Computed properties of Sc2In2As3F3 (C2)

Sc2In2As3F3 was modelled from Sc2In2P3F3 (C2; itself made from In2O3 by substitution) by replacing P by As.

The geometry is from r2SCAN (VASP, 520 eV cutoff) under symmetry constraints. Single-point runs followed with evGW0@r2SCAN (VASP). Values from PBEsol (VASP) follow a separate relaxation.

Computing times, on virtual CPUs of a shared AMD EPYC server
Method | k-points | One run
r2SCAN (VASP) | 5×5×5 | 4.9 min on 12 CPUs
PBEsol (VASP) | 5×5×5 | 3.2 min on 6 CPUs
LAK (VASP) | 5×5×5 | 11 min on 6 CPUs
HSE06 (VASP) | 3×3×3 | 11 min on 16 CPUs
evGW0@r2SCAN (VASP) | 2×2×2 | 13 min on 16 CPUs
One run is the wall time to compute the 10-atom cell from scratch, at fixed geometry with those k-points, plus any analysis of its bands, orbitals and charges, which differs between methods.

The evGW0@r2SCAN k-mesh misses a band edge, which was reached by a step of 0.17 eV along the r2SCAN bands. Optical values are for the mean permittivity over polarisations, from direct transitions, broadened by 0.1 eV or more, and lack excitons, local fields and phonons. They have a k-mesh of their own (8×8×8), which can leave them a few per cent off. For evGW0@r2SCAN they come from the transitions of r2SCAN, all moved by the difference between the direct gaps, which can jump by a few tenths of an eV where that gap changes its k-point or its bands. The onset of absorption is not the band gap. In tests on known crystals, it was typically 23% too low in PBEsol and 8% too low in r2SCAN.

The crystal is monoclinic (C2). Its primitive cell in fractional coordinates:
a, b, c = 7.263, 7.263, 7.063 Å; α, β, γ = 124.88°, 124.88°, 49.28°
F 0.0275 0.9725 0
F 0.7109 0.7829 0.565
F 0.2171 0.2891 0.435
As 0.3259 0.4461 0.0353
As 0.5539 0.6741 0.9647
As 0.0813 0.9187 0.5
Sc 0.1011 0.6546 0.6793
Sc 0.3454 0.8989 0.3207
In 0.9713 0.3344 0.8669
In 0.6656 0.0287 0.1331

Band gap (eV): r2SCAN gives 0.52, evGW0@r2SCAN gives 0.92, PBEsol gives 0.17
Formation energy (eV/atom): r2SCAN gives −1.887, PBEsol gives −1.659
Volume per atom (Å³): r2SCAN gives 21.95, PBEsol gives 21.51
Onset of strong absorption (10 per μm), in eV: r2SCAN gives 1.58, evGW0@r2SCAN gives 1.93, PBEsol gives 1.26

In r2SCAN the gap is indirect; the conduction edge is mainly Sc d, In p and In s.

At 0 K, the machine-learned potential PET-MAD-S 1.6+D3(BJ) finds no imaginary vibration in a supercell of 80 atoms.